Relaxed structures: TiHfCN

In TiHfCN, one C atom in 7 was replaced by P or S. All runs used one cell of 28 atoms, in which the atoms and the lattice relaxed.

P substituting for C in TiHfCN (R3m), 1 in 7, relaxed in PBEsol (VASP):
{"group": "R3", "cell": {"a": 8.371, "c": 15.38}, "sites": [["C", "9b", 0.0473, 0.2372, 0.4205], ["C", "9b", 0.1428, 0.7114, 0.753], ["Hf", "3a", 0, 0, 0.9989], ["Hf", "9b", 0.0478, 0.2486, 0.6623], ["Hf", "9b", 0.144, 0.7137, 0.0009], ["N", "3a", 0, 0, 0.247], ["N", "9b", 0.0532, 0.2428, 0.9136], ["N", "9b", 0.1462, 0.7186, 0.2481], ["P", "3a", 0, 0, 0.7618], ["Ti", "3a", 0, 0, 0.4973], ["Ti", "9b", 0.0444, 0.2359, 0.1647], ["Ti", "9b", 0.1165, 0.714, 0.5019]]}

S substituting for C in TiHfCN (R3m), 1 in 7, relaxed in PBEsol (VASP):
{"group": "R3", "cell": {"a": 8.364, "c": 15.354}, "sites": [["C", "9b", 0.0481, 0.2388, 0.4205], ["C", "9b", 0.1422, 0.7119, 0.7528], ["Hf", "3a", 0, 0, 0.9997], ["Hf", "9b", 0.0477, 0.2504, 0.6616], ["Hf", "9b", 0.144, 0.7133, 0.0011], ["N", "3a", 0, 0, 0.247], ["N", "9b", 0.0524, 0.2411, 0.9131], ["N", "9b", 0.1466, 0.7184, 0.2485], ["S", "3a", 0, 0, 0.7616], ["Ti", "3a", 0, 0, 0.4972], ["Ti", "9b", 0.045, 0.2368, 0.1647], ["Ti", "9b", 0.114, 0.7133, 0.5025]]}
